Relaxed structures: KNb4O5F

The amount of B in KNb4O5F was varied, by putting it in place of one O atom (4-fold site) in cells of 22 and 11 atoms. In each cell the atoms and the lattice relaxed.

KNb4O5F (P4/mmm), relaxed in PBEsol (GPAW):
{"group": "P4/mmm", "cell": {"a": 4.132, "c": 8.318}, "sites": [["F", "1d", 0.5, 0.5, 0.5], ["K", "1b", 0, 0, 0.5], ["Nb", "2f", 0, 0.5, 0], ["Nb", "2h", 0.5, 0.5, 0.2384], ["O", "1a", 0, 0, 0], ["O", "4i", 0, 0.5, 0.2508]]}

KNb4O5F (P4/mmm), relaxed in vdW-DF (SIESTA):
{"group": "P4/mmm", "cell": {"a": 4.219, "c": 8.581}, "sites": [["F", "1d", 0.5, 0.5, 0.5], ["K", "1b", 0, 0, 0.5], ["Nb", "2f", 0, 0.5, 0], ["Nb", "2h", 0.5, 0.5, 0.2357], ["O", "1a", 0, 0, 0], ["O", "4i", 0, 0.5, 0.2477]]}

B substituting for O (4-fold site) in KNb4O5F (P4/mmm), 10% B, relaxed in r2SCAN (VASP):
{"group": "I4/mmm", "cell": {"a": 5.899, "c": 16.962}, "sites": [["B", "2a", 0, 0, 0], ["F", "4d", 0, 0.5, 0.25], ["K", "4e", 0, 0, 0.2502], ["Nb", "8g", 0, 0.5, 0.1211], ["Nb", "8h", 0.2456, 0.2456, 0.5], ["O", "2b", 0, 0, 0.5], ["O", "16m", 0.2456, 0.2456, 0.3724]]}

B substituting for O (4-fold site) in KNb4O5F (P4/mmm), 10% B, relaxed in PBEsol (GPAW):
{"group": "I4/mmm", "cell": {"a": 5.869, "c": 16.795}, "sites": [["B", "2a", 0, 0, 0], ["F", "4d", 0, 0.5, 0.25], ["K", "4e", 0, 0, 0.2502], ["Nb", "8g", 0, 0.5, 0.121], ["Nb", "8h", 0.2453, 0.2453, 0.5], ["O", "2b", 0, 0, 0.5], ["O", "16m", 0.2455, 0.2455, 0.3726]]}

B substituting for O (4-fold site) in KNb4O5F (P4/mmm), 10% B, relaxed in vdW-DF (SIESTA):
{"group": "I4/mmm", "cell": {"a": 5.981, "c": 17.385}, "sites": [["B", "2a", 0, 0, 0], ["F", "4d", 0, 0.5, 0.25], ["K", "4e", 0, 0, 0.2504], ["Nb", "8g", 0, 0.5, 0.1199], ["Nb", "8h", 0.2462, 0.2462, 0.5], ["O", "2b", 0, 0, 0.5], ["O", "16m", 0.2459, 0.2459, 0.3742]]}

B substituting for O (4-fold site) in KNb4O5F (P4/mmm), 20% B, relaxed in r2SCAN (VASP):
11
Lattice="4.1356 0 0 0 4.1356 0 0 0 8.7232" pbc="T T T"
B 4.118 0.005 0.342
Nb 2.05 2.073 2.158
O 2.05 0.005 2.269
O 4.118 2.073 2.269
K 4.118 0.005 4.346
F 2.05 2.073 4.336
O 2.05 0.005 6.472
Nb 2.05 2.073 6.546
O 4.118 2.073 6.472
Nb 2.05 0.005 8.635
Nb 4.118 2.073 8.635

B substituting for O (4-fold site) in KNb4O5F (P4/mmm), 20% B, relaxed in PBEsol (GPAW):
11
Lattice="4.1132 0 0 0 4.1132 0 0 0 8.6152" pbc="T T T"
B 4.095 0.005 0.399
Nb 2.039 2.062 2.118
O 2.039 0.005 2.228
O 4.095 2.062 2.228
K 4.095 0.005 4.277
F 2.039 2.062 4.275
O 2.039 0.005 6.395
O 4.095 2.062 6.395
Nb 2.039 2.062 6.465
Nb 2.039 0.005 8.524
Nb 4.095 2.062 8.524

B substituting for O (4-fold site) in KNb4O5F (P4/mmm), 20% B, relaxed in vdW-DF (SIESTA):
11
Lattice="4.2013 0 0 0 4.2013 0 0 0 8.9082" pbc="T T T"
B 4.183 0.005 0.351
Nb 2.083 2.106 2.18
O 2.083 0.005 2.283
O 4.183 2.106 2.283
K 4.183 0.005 4.431
F 2.083 2.106 4.428
O 2.083 0.005 6.641
O 4.183 2.106 6.641
Nb 2.083 2.106 6.715
Nb 2.083 0.005 8.819
Nb 4.183 2.106 8.819
